MgAu2PbSn2 (R3m)

The starting structure is that of MgAuSn (F-43m), with half of the Mg replaced by Pb in one ordered arrangement.

The DFT code relaxed the cell in PBEsol, with the DFT code's soft PAW datasets, plane waves to 420 eV, Gaussian smearing of 0.1 eV. A copy was also relaxed with the machine-learned potential PET-MAD-S 1.6.

Computing times, on virtual CPUs of a shared Intel Xeon (Granite Rapids) server
Method | k-points | One run
PBEsol | 9×9×9 | 2.5 min on 1 CPU
r2SCAN | 9×9×9 | 1.8 min on 1 CPU
PET-MAD-S 1.6 | n/a | under 1 s on 1 CPU
One run is the wall time to compute the 6-atom cell from scratch, at fixed geometry with those k-points, plus any analysis of its bands, orbitals and charges, which differs between methods.

The density of states is a broadened average over interpolated bands, and can be 20% or more from the value at the Fermi level itself. The k-mesh alone can make changes of about 3% in the density of states, so its trend here is hardly resolved.

Property | Method and value
Formation energy (eV/atom) | PBEsol gives −0.272, PET-MAD-S 1.6 gives −0.260
Bulk modulus (GPa) | PBEsol gives 70, PET-MAD-S 1.6 gives 64
Density of states within 0.4 eV of E_F (states/eV per atom) | PBEsol gives 0.40
Shear modulus (GPa) | PBEsol gives 20, PET-MAD-S 1.6 gives 22

At 0 K, PBEsol finds no imaginary vibration at the zone centre.

data_MgAu2PbSn2
_symmetry_space_group_name_H-M 'R3m'
_symmetry_Int_Tables_number 160
_cell_length_a 4.599
_cell_length_b 4.599
_cell_length_c 23.841
_cell_angle_alpha 90
_cell_angle_beta 90
_cell_angle_gamma 120
loop_
_atom_site_label
_atom_site_fract_x
_atom_site_fract_y
_atom_site_fract_z
Mg1 0 0 0.5002
Sn1 0 0 0.7561
Sn2 0 0 0.2442
Au1 0 0 0.1295
Au2 0 0 0.6165
Pb1 0 0 0.0036